Relaxed structures: Mg2Pd3Si

In Mg2Pd3Si, a fraction x of the Mg atoms was replaced by Cd. Every composition used one cell of 12 atoms with 4 of these sites, and the atoms and the lattice relaxed.

Mg2Pd3Si (R-3m), relaxed in BEEF-vdW (VASP):
{"group": "R-3m", "cell": {"a": 5.509, "c": 11.376}, "sites": [["Mg", "6c", 0, 0, 0.3724], ["Pd", "9d", 0, 0.5, 0.5], ["Si", "3a", 0, 0, 0]]}

Mg2Pd3Si (R-3m), relaxed in WC (SIESTA):
{"group": "R-3m", "cell": {"a": 5.401, "c": 11.347}, "sites": [["Mg", "6c", 0, 0, 0.3729], ["Pd", "9d", 0, 0.5, 0.5], ["Si", "3a", 0, 0, 0]]}

Mg3CdPd6Si2 (R3m), relaxed in PBEsol (our DFT code):
{"group": "R3m", "cell": {"a": 5.412, "c": 22.459}, "sites": [["Cd", "3a", 0, 0, 0.1886], ["Mg", "3a", 0, 0, 0.313], ["Mg", "3a", 0, 0, 0.6865], ["Mg", "3a", 0, 0, 0.8139], ["Pd", "9b", 0.0005, 0.5003, 0.25], ["Pd", "9b", 0.167, 0.334, 0.0828], ["Si", "3a", 0, 0, 0.4996], ["Si", "3a", 0, 0, 0]]}

Mg3CdPd6Si2 (R3m), relaxed in BEEF-vdW (VASP):
{"group": "R3m", "cell": {"a": 5.533, "c": 22.762}, "sites": [["Cd", "3a", 0, 0, 0.1886], ["Mg", "3a", 0, 0, 0.3135], ["Mg", "3a", 0, 0, 0.6864], ["Mg", "3a", 0, 0, 0.8142], ["Pd", "9b", 0.0008, 0.5004, 0.2504], ["Pd", "9b", 0.1672, 0.3344, 0.0822], ["Si", "3a", 0, 0, 0.4995], ["Si", "3a", 0, 0, 0.9998]]}

MgCdPd3Si (R3m), relaxed in PBEsol (our DFT code):
{"group": "R3m", "cell": {"a": 5.427, "c": 11.209}, "sites": [["Cd", "3a", 0, 0, 0.6225], ["Mg", "3a", 0, 0, 0.3734], ["Pd", "9b", 0.1667, 0.3334, 0.8344], ["Si", "3a", 0, 0, 0.0009]]}

MgCdPd3Si (R3m), relaxed in BEEF-vdW (VASP):
{"group": "R3m", "cell": {"a": 5.557, "c": 11.38}, "sites": [["Cd", "3a", 0, 0, 0.6221], ["Mg", "3a", 0, 0, 0.3721], ["Pd", "9b", 0.1668, 0.3336, 0.8348], ["Si", "3a", 0, 0, 0.0014]]}

MgCdPd3Si (R3m), relaxed in HSE06 (our DFT code):
{"group": "R3m", "cell": {"a": 5.486, "c": 11.193}, "sites": [["Cd", "3a", 0, 0, 0.6229], ["Mg", "3a", 0, 0, 0.3716], ["Pd", "9b", 0.1668, 0.3336, 0.8348], ["Si", "3a", 0, 0, 0.001]]}

MgCdPd3Si (R3m), relaxed in WC (SIESTA):
{"group": "R3m", "cell": {"a": 5.428, "c": 11.308}, "sites": [["Cd", "3a", 0, 0, 0.3772], ["Mg", "3a", 0, 0, 0.6265], ["Pd", "9b", 0.0001, 0.5001, 0.499], ["Si", "3a", 0, 0, 0.9992]]}

MgCd3Pd6Si2 (R3m), relaxed in PBEsol (our DFT code):
{"group": "R3m", "cell": {"a": 5.447, "c": 22.401}, "sites": [["Cd", "3a", 0, 0, 0.188], ["Cd", "3a", 0, 0, 0.3115], ["Cd", "3a", 0, 0, 0.6891], ["Mg", "3a", 0, 0, 0.8136], ["Pd", "9b", 0.0003, 0.5001, 0.7498], ["Pd", "9b", 0.1668, 0.3337, 0.5829], ["Si", "3a", 0, 0, 0.4997], ["Si", "3a", 0, 0, 0.9998]]}

MgCd3Pd6Si2 (R3m), relaxed in BEEF-vdW (VASP):
{"group": "R3m", "cell": {"a": 5.581, "c": 22.813}, "sites": [["Cd", "3a", 0, 0, 0.1879], ["Cd", "3a", 0, 0, 0.312], ["Cd", "3a", 0, 0, 0.6891], ["Mg", "3a", 0, 0, 0.814], ["Pd", "9b", 0.0006, 0.5003, 0.7501], ["Pd", "9b", 0.1671, 0.3342, 0.5824], ["Si", "3a", 0, 0, 0.4995], ["Si", "3a", 0, 0, 0.9997]]}

Cd2Pd3Si (R-3m), relaxed in r2SCAN (our DFT code):
{"group": "R-3m", "cell": {"a": 5.517, "c": 11.235}, "sites": [["Cd", "6c", 0, 0, 0.3761], ["Pd", "9d", 0, 0.5, 0.5], ["Si", "3a", 0, 0, 0]]}

Cd2Pd3Si (R-3m), relaxed in PBEsol (our DFT code):
{"group": "R-3m", "cell": {"a": 5.466, "c": 11.189}, "sites": [["Cd", "6c", 0, 0, 0.3766], ["Pd", "9d", 0, 0.5, 0.5], ["Si", "3a", 0, 0, 0]]}

Cd2Pd3Si (R-3m), relaxed in BEEF-vdW (VASP):
{"group": "R-3m", "cell": {"a": 5.606, "c": 11.427}, "sites": [["Cd", "6c", 0, 0, 0.376], ["Pd", "9d", 0, 0.5, 0.5], ["Si", "3a", 0, 0, 0]]}

Cd2Pd3Si (R-3m), relaxed in HSE06 (our DFT code):
{"group": "R-3m", "cell": {"a": 5.529, "c": 11.213}, "sites": [["Cd", "6c", 0, 0, 0.3757], ["Pd", "9d", 0, 0.5, 0.5], ["Si", "3a", 0, 0, 0]]}

Cd2Pd3Si (R-3m), relaxed in WC (SIESTA):
{"group": "R-3m", "cell": {"a": 5.463, "c": 11.288}, "sites": [["Cd", "6c", 0, 0, 0.3762], ["Pd", "9d", 0, 0.5, 0.5], ["Si", "3a", 0, 0, 0]]}
